Crystal record: HfTiNb2O8 (Cm)

HfTiNb2O8 was derived from HfTiV2O8 (Cm; itself made from TiO2 by substitution) by replacing V by Nb.

PBEsol: plane-wave DFT, gave the structure
SevenNet-l3i5: machine-learned potential, relaxed for itself

Computing times, on virtual CPUs of a shared Intel Xeon (Granite Rapids) server
Method | k-points | One run
PBEsol | 9×9×5 | 2.4 min on 2 CPUs
r2SCAN | 9×9×5 | 2.1 min on 2 CPUs
HSE06 | 5×5×3 | 5.5 min on 2 CPUs
SevenNet-l3i5 | n/a | under 1 s on 1 CPU
One run is the wall time to compute the 12-atom cell from scratch, at fixed geometry with those k-points, plus any analysis of its bands, orbitals and charges, which differs between methods.

The density of states is a broadened average over interpolated bands, and can be 20% or more from the value at the Fermi level itself. The orbitals' densities at the program's own Fermi level add up to more than the PBEsol density of states. Two such values in three are over 10% too low, and some by half.

The crystal is monoclinic (Cm). Its primitive cell in POSCAR format:
HfTiNb2O8
1.0
-3.797 -3.4796 -2.0194
-3.797 -3.4796 2.0194
-2.7197 7.2192 0
O Ti Nb Hf
8 1 2 1
Direct
0.4512 0.4512 0.9761
0.2171 0.2171 0.1097
0.0408 0.0408 0.764
0.7718 0.7718 0.3853
0.4832 0.4832 0.493
0.2188 0.2188 0.6086
0.0416 0.0416 0.2782
0.7782 0.7782 0.8887
0.2502 0.2502 0.8706
0.9843 0.9843 0.4913
0.2703 0.2703 0.3863
0.9924 0.9924 0.9983

Formation energy (eV/atom): PBEsol gives −2.939
Volume per atom (Å³): PBEsol gives 12.41, SevenNet-l3i5 gives 12.99
Density of states within 0.4 eV of E_F (states/eV per atom): PBEsol gives 0.20

It has no band gap in PBEsol, and the states at the Fermi level are mainly Nb d and Ti d.

At 0 K, SevenNet-l3i5 finds it unstable, with imaginary vibration at the zone centre (down to 151i cm⁻¹).